Computed properties of Ba2Bi2O2Te3 (C2/m)

The starting structure is a calculated one, made by putting other elements into a structure from the Materials Project or the Crystallography Open Database and relaxing it with the learned potential PET-OMat.

Method
Our DFT code relaxed the cell in r2SCAN, with our DFT code's soft PAW datasets, plane waves to 500 eV, Gaussian smearing of 0.02 eV. That geometry also served for the hybrid HSE06 (our DFT code). A copy was also relaxed with PBEsol (our DFT code).

Computing times, on virtual CPUs of a shared AMD EPYC server
Method | k-points | One run
r2SCAN (our DFT code) | 6×6×6 | 2.2 min on 1 CPU
PBEsol (our DFT code) | 6×6×6 | 75 s on 1 CPU
r2SCAN-L (VASP) | 6×6×6 | not given
r2SCAN+D3(BJ) (our DFT code) | 6×6×6 | 91 s on 1 CPU
HSE06 (our DFT code) | 3×3×3 | 52 s on 2 CPUs
DD-RSH-CAM (our DFT code) | 3×3×3 | 64 s on 2 CPUs
One run is the wall time to compute the 9-atom cell from scratch, at fixed geometry with those k-points, plus any analysis of its bands, orbitals and charges, which differs between methods. One run of DD-RSH-CAM (our DFT code) leaves out the run for its permittivity.

Spin-orbit coupling is left out of the properties listed below, though the crystal holds Bi and Te. A static permittivity above about 25 can be sensitive to the pseudopotential for Ba. Programs then differ by 10 to 40%, and two that agree can share an error.

Structure
The crystal is monoclinic, C2/m (No. 12), with a = 14.705 Å, b = 4.404 Å, c = 10.091 Å, β = 122.0°. Its sites are O 4i (0.3124, 0, 0.6478); Te 2a (0, 0, 0), 4i (0.3619, 0, 0.2670); Ba 4i (0.1130, 0, 0.4060); Bi 4i (0.6865, 0, 0.1426). Ba has 3 O at 2.64 and 1 Te at 3.51 Å; Bi has 1 O at 2.11 and 4 Te at 3.11 to 3.20 Å.

Stability
At 0 K, r2SCAN finds no imaginary vibration at the zone centre.

Properties
Property | Method and value
Band gap (eV) | r2SCAN gives 1.50, HSE06 gives 1.69, PBEsol gives 1.20
Formation energy (eV/atom) | r2SCAN gives −1.559, PBEsol gives −1.415
Volume per atom (Å³) | r2SCAN gives 30.80, PBEsol gives 29.32
Mean static permittivity | r2SCAN gives 41.1
Bulk modulus (GPa) | PBEsol gives 36
Harmonic-mean hole mass (m_e) | r2SCAN gives 0.34

In r2SCAN the gap is indirect; the valence edge is mainly Te p.